Relaxed structures: HfTi3C2Se2

In HfTi3C2Se2, one C atom in 8 (next to 3 Hf and 3 Ti) was replaced by B or N. All runs used one cell of 32 atoms, in which the atoms and the lattice relaxed.

B substituting for C (next to 3 Hf and 3 Ti) in HfTi3C2Se2 (P3m1), 1 in 8, relaxed in r2SCAN (VASP):
{"group": "P3m1", "cell": {"a": 6.649, "c": 11.843}, "sites": [["B", "1a", 0, 0, 0.1037], ["C", "1a", 0, 0, 0.5909], ["C", "3d", 0.5, 0, 0.5909], ["C", "3d", 0.5002, 0.0004, 0.1013], ["Hf", "1c", "2/3", "1/3", 0.9996], ["Hf", "3d", 0.1682, 0.3364, 0.9978], ["Se", "1b", "1/3", "2/3", 0.8337], ["Se", "1c", "2/3", "1/3", 0.3484], ["Se", "3d", 0.167, 0.334, 0.3468], ["Se", "3d", 0.3341, 0.167, 0.8347], ["Ti", "1b", "1/3", "2/3", 0.1938], ["Ti", "1b", "1/3", "2/3", 0.5], ["Ti", "1c", "2/3", "1/3", 0.6809], ["Ti", "3d", 0.1665, 0.333, 0.6809], ["Ti", "3d", 0.3328, 0.1664, 0.4999], ["Ti", "3d", 0.3383, 0.1691, 0.1959]]}

B substituting for C (next to 3 Hf and 3 Ti) in HfTi3C2Se2 (P3m1), 1 in 8, relaxed in PBEsol (Quantum ESPRESSO):
{"group": "P3m1", "cell": {"a": 6.573, "c": 11.785}, "sites": [["B", "1a", 0, 0, 0.1058], ["C", "1a", 0, 0, 0.5903], ["C", "3d", 0.5, 0, 0.5903], ["C", "3d", 0.5001, 0.0002, 0.1034], ["Hf", "1c", "2/3", "1/3", 0.9992], ["Hf", "3d", 0.1685, 0.3369, 0.9973], ["Se", "1b", "1/3", "2/3", 0.8316], ["Se", "1c", "2/3", "1/3", 0.349], ["Se", "3d", 0.167, 0.3339, 0.3473], ["Se", "3d", 0.334, 0.167, 0.8326], ["Ti", "1b", "1/3", "2/3", 0.1949], ["Ti", "1b", "1/3", "2/3", 0.4996], ["Ti", "1c", "2/3", "1/3", 0.6805], ["Ti", "3d", 0.1665, 0.333, 0.6806], ["Ti", "3d", 0.3326, 0.1663, 0.4995], ["Ti", "3d", 0.3394, 0.1697, 0.1972]]}

N substituting for C (next to 3 Hf and 3 Ti) in HfTi3C2Se2 (P3m1), 1 in 8, relaxed in r2SCAN (VASP):
{"group": "P3m1", "cell": {"a": 6.628, "c": 11.802}, "sites": [["C", "1a", 0, 0, 0.591], ["C", "3d", 0.0003, 0.5002, 0.1016], ["C", "3d", 0.5001, 0.0002, 0.5909], ["Hf", "1c", "2/3", "1/3", 0.9995], ["Hf", "3d", 0.1667, 0.3334, 0.0014], ["N", "1a", 0, 0, 0.1003], ["Se", "1b", "1/3", "2/3", 0.8374], ["Se", "1c", "2/3", "1/3", 0.3448], ["Se", "3d", 0.1664, 0.3328, 0.3456], ["Se", "3d", 0.3326, 0.1663, 0.8359], ["Ti", "1b", "1/3", "2/3", 0.1938], ["Ti", "1b", "1/3", "2/3", 0.5006], ["Ti", "1c", "2/3", "1/3", 0.6802], ["Ti", "3d", 0.1663, 0.3327, 0.6811], ["Ti", "3d", 0.3323, 0.1661, 0.4999], ["Ti", "3d", 0.3365, 0.1682, 0.1927]]}

N substituting for C (next to 3 Hf and 3 Ti) in HfTi3C2Se2 (P3m1), 1 in 8, relaxed in PBEsol (Quantum ESPRESSO):
{"group": "P3m1", "cell": {"a": 6.551, "c": 11.744}, "sites": [["C", "1a", 0, 0, 0.5904], ["C", "3d", 0.0001, 0.5, 0.1038], ["C", "3d", 0.5001, 0.0001, 0.5904], ["Hf", "1c", "2/3", "1/3", 0.999], ["Hf", "3d", 0.1664, 0.3329, 0.0006], ["N", "1a", 0, 0, 0.1027], ["Se", "1b", "1/3", "2/3", 0.835], ["Se", "1c", "2/3", "1/3", 0.3455], ["Se", "3d", 0.1664, 0.3329, 0.3464], ["Se", "3d", 0.3327, 0.1664, 0.8335], ["Ti", "1b", "1/3", "2/3", 0.195], ["Ti", "1b", "1/3", "2/3", 0.5], ["Ti", "1c", "2/3", "1/3", 0.6802], ["Ti", "3d", 0.1665, 0.3329, 0.681], ["Ti", "3d", 0.3327, 0.1663, 0.4994], ["Ti", "3d", 0.3348, 0.1674, 0.194]]}
